Relaxed structures: Sr2NbZrO6

Hydrostatic pressure was applied to Sr2NbZrO6. The atoms and the lattice relaxed at each pressure.

Sr2NbZrO6 (P4/mmm), at 5 GPa, relaxed in PBEsol (GPAW):
{"group": "P4/mmm", "cell": {"a": 4.03, "c": 8.077}, "sites": [["Nb", "1a", 0, 0, 0], ["O", "2e", 0, 0.5, 0.5], ["O", "2f", 0, 0.5, 0], ["O", "2g", 0, 0, 0.2451], ["Sr", "2h", 0.5, 0.5, 0.2491], ["Zr", "1b", 0, 0, 0.5]]}

Sr2NbZrO6 (P4/mmm), at 10 GPa, relaxed in PBEsol (GPAW):
{"group": "P4/mmm", "cell": {"a": 3.997, "c": 8.011}, "sites": [["Nb", "1a", 0, 0, 0], ["O", "2e", 0, 0.5, 0.5], ["O", "2f", 0, 0.5, 0], ["O", "2g", 0, 0, 0.2453], ["Sr", "2h", 0.5, 0.5, 0.2494], ["Zr", "1b", 0, 0, 0.5]]}

Sr2NbZrO6 (P4/mmm), at 15 GPa, relaxed in PBEsol (GPAW):
{"group": "P4/mmm", "cell": {"a": 3.968, "c": 7.952}, "sites": [["Nb", "1a", 0, 0, 0], ["O", "2e", 0, 0.5, 0.5], ["O", "2f", 0, 0.5, 0], ["O", "2g", 0, 0, 0.2455], ["Sr", "2h", 0.5, 0.5, 0.2496], ["Zr", "1b", 0, 0, 0.5]]}
